Computed properties of Hf3TiGe2 (Fmm2)

Hf3TiGe2 was built from Hf2Ge (I4/mcm) by replacing 25% of the Hf by Ti in an ordered pattern.

Structure relaxed by r2SCAN in a DFT program. Relaxed separately: the hybrid HSE06, PBEsol and the machine-learned potential PET-OMat-S.

Computing times, on virtual CPUs of a shared AMD EPYC server
Method | k-points | One run
r2SCAN | 8×8×8 | 1.7 min on 1 CPU
PBEsol | 8×8×8 | 76 s on 1 CPU
HSE06 | 7×7×7 | 90 s on 6 CPUs
PET-OMat-S | n/a | under 1 s on 1 CPU
One run is the wall time to compute the 6-atom cell from scratch, at fixed geometry with those k-points, plus any analysis of its bands, orbitals and charges, which differs between methods.

HSE06 tends to make a metal's bands too wide and its moments too large, so a GGA is often nearer to measurement. The density of states is a broadened average over interpolated bands, and can be 20% or more from the value at the Fermi level itself.

The crystal is orthorhombic (Fmm2). Its primitive cell in fractional coordinates:
a, b, c = 5.274, 5.274, 5.32 Å; α, β, γ = 104.12°, 104.12°, 120.53°
Ge 0.748 0.748 0.9961
Ge 0.248 0.248 0.9961
Ti 0.1551 0.6551 0.8102
Hf 0.8488 0.3488 0.1977
Hf 0.656 0.844 0.5
Hf 0.344 0.156 0.5

At 0 K, r2SCAN finds no imaginary vibration at the zone centre. Its r2SCAN energy of mixing from Hf2Ge and Ti2Ge in the I4/mcm structure is +23 meV/atom.

Property | Method and value
Formation energy (eV/atom) | r2SCAN gives −0.672, HSE06 gives −0.685, PBEsol gives −0.675, PET-OMat-S gives −0.603
Volume per atom (Å³) | r2SCAN gives 18.50, HSE06 gives 18.55, PBEsol gives 18.09, PET-OMat-S gives 18.75
Bulk modulus (GPa) | HSE06 gives 141, PBEsol gives 140, PET-OMat-S gives 131
Density of states within 0.4 eV of E_F (states/eV per atom) | r2SCAN gives 0.44, HSE06 gives 0.35, PBEsol gives 0.51
Shear modulus (GPa) | PBEsol gives 97, PET-OMat-S gives 88
Debye temperature from elasticity (K) | PBEsol gives 371, PET-OMat-S gives 355

It has no band gap in r2SCAN, and the states at the Fermi level are mainly Hf d and Ti d. It has none in HSE06 either.